Crystal record: Re2Cr (P-3m1)

This crystal was derived from W2Cr (P-3m1; itself made from W by substitution) by replacing W by Re.

Method
Structure relaxed by PBE in the program GPAW. Also run on that structure: r2SCAN (VASP). Relaxed separately: the machine-learned potential MACE-MPA-0 and PBEsol (VASP).

Computing times, on virtual CPUs of a shared server
Method | k-points | One run
PBE (GPAW) | 14×14×6 | 82 s on 2 CPUs
PBEsol (VASP) | 14×14×6 | not given
r2SCAN (VASP) | 14×14×6 | not given
MACE-MPA-0 | n/a | under 1 s on 1 CPU
One run is the wall time to compute the 3-atom cell from scratch, at fixed geometry with those k-points, plus any analysis of its bands, orbitals and charges, which differs between methods.

The density of states is a broadened average over interpolated bands, and can be 20% or more from the value at the Fermi level itself. The properties listed below are for a state with no moment on Cr. The Fermi velocity is from interpolated bands, which at times puts it 10 to 20% too low.

Structure
The crystal is trigonal (P-3m1). Its primitive cell in extended XYZ format, in Å:
3
Lattice="2.7261 0 0 -1.3631 2.3609 0 0 0 6.5691" pbc="T T T"
Cr 0 0 3.285
Re 0 1.574 5.423
Re 1.363 0.787 1.146

Properties
Formation energy (eV/atom): PBE gives 0.188, MACE-MPA-0 gives 0.207, PBEsol gives 0.197
Volume per atom (Å³): PBE gives 14.09, MACE-MPA-0 gives 14.24, PBEsol gives 13.70
Bulk modulus (GPa): MACE-MPA-0 gives 235
Density of states at E_F (states/eV per atom): PBE gives 1.06, r2SCAN gives 0.95, PBEsol gives 1.03
Mean Fermi velocity (10⁵ m/s): PBE gives 4.2, r2SCAN gives 4.6, PBEsol gives 4.4

It has no band gap in PBE, and the states at the Fermi level are mainly Cr d and Re d.

Stability
At 0 K, MACE-MPA-0 finds no imaginary vibration in a supercell of 12 atoms. In PBE it is unstable against its elements.